Crystal record: PdRuSi2 (Pmc21)

PdRuSi2 was derived from PdNiSi2 (Pmc21; itself made from NiSi by substitution) by replacing Ni by Ru.

How was it computed?
PBE: plane-wave DFT (VASP), gave the structure
SevenNet-l3i5: machine-learned potential, relaxed for itself

Computing times, on virtual CPUs of a shared server
Method | k-points | One run
PBE (VASP) | 11×6×7 | 2.5 min on 1 CPU
r2SCAN (VASP) | 11×6×7 | 4.2 min on 4 CPUs
SevenNet-l3i5 | n/a | under 1 s on 1 CPU
One run is the wall time to compute the 8-atom cell from scratch, at fixed geometry with those k-points, plus any analysis of its bands, orbitals and charges, which differs between methods.

The density of states is a broadened average over interpolated bands, and can be 20% or more from the value at the Fermi level itself. The orbitals' densities at the program's own Fermi level add up to more than the PBE density of states. Two such values in three are over 10% too low, and some by half.

Where are the atoms?
The crystal is orthorhombic (Pmc21). Its primitive cell in POSCAR format:
PdRuSi2
1.0
3.12 0 0
0 6.4324 0
0 0 5.6736
Si Ru Pd
4 2 2
Direct
0 0.2947 0.1793
0.5 0.1797 0.814
0 0.7053 0.6793
0.5 0.8203 0.314
0 0.0557 0.505
0 0.9443 0.005
0.5 0.4536 0.5016
0.5 0.5464 0.0016

What does the calculation predict?
Method | Formation energy (eV/atom) | Volume per atom (Å³) | Bulk modulus (GPa) | Density of states at E_F (states/eV per atom)
PBE | −0.606 | 14.23 | n/a | 0.16
SevenNet-l3i5 | −0.607 | 14.42 | 176 | n/a

It has no band gap in PBE, and the states at the Fermi level are mainly Ru d and Pd d.

What is known of its stability?
At 0 K, SevenNet-l3i5 finds no imaginary vibration in a supercell of 16 atoms.